BePbSSe (P3m1)

BePbSSe was modelled from MgCdSSe (P3m1; itself made from CdSe by substitution) by replacing Cd by Pb, then replacing Mg by Be.

The geometry is from PBEsol (GPAW, 550 eV cutoff) under symmetry constraints. Single-point runs followed with the hybrid HSE03 (VASP). Values from the machine-learned potential PET-OMAD-S follow a separate relaxation.

Computing times, on virtual CPUs of a shared server
Method | k-points | One run
PBEsol (GPAW) | 7×7×4 | 27 s on 2 CPUs
TPSS (VASP) | 7×7×4 | not given
HSE03 (VASP) | 4×4×2 | not given
PET-OMAD-S | n/a | under 1 s on 1 CPU
One run is the wall time to compute the 4-atom cell from scratch, at fixed geometry with those k-points, plus any analysis of its bands, orbitals and charges, which differs between methods.

A machine-learned potential finds that this structure, once disturbed, distorts and gains at least 70 meV per atom. The HSE03 k-mesh misses a band edge, which was reached by a step of 0.36 eV along the PBEsol bands. Spin-orbit coupling is left out of the properties listed below, though the crystal holds Pb. The formation energy's elemental references include the S8 molecule.

data_BePbSSe
_symmetry_space_group_name_H-M 'P3m1'
_symmetry_Int_Tables_number 156
_cell_length_a 3.755
_cell_length_b 3.755
_cell_length_c 7.794
_cell_angle_alpha 90
_cell_angle_beta 90
_cell_angle_gamma 120
loop_
_atom_site_label
_atom_site_fract_x
_atom_site_fract_y
_atom_site_fract_z
Be1 0.3333 0.6667 0.5168
S1 0.3333 0.6667 0.797
Se1 0 0 0.4393
Pb1 0 0 0.9986

At 0 K, PET-OMAD-S finds it unstable against strain.

Property | Method and value
Band gap (eV) | PBEsol gives 0.38, HSE03 gives 0.78
Formation energy (eV/atom) | PBEsol gives −0.495, PET-OMAD-S gives −0.490
Volume per atom (Å³) | PBEsol gives 23.79, PET-OMAD-S gives 23.86
Harmonic-mean electron mass (m_e) | PBEsol gives 0.421
Harmonic-mean hole mass (m_e) | PBEsol gives 0.42

In PBEsol the gap is indirect; the valence edge is mainly Se p and S p; the conduction edge is mainly Pb p and S p.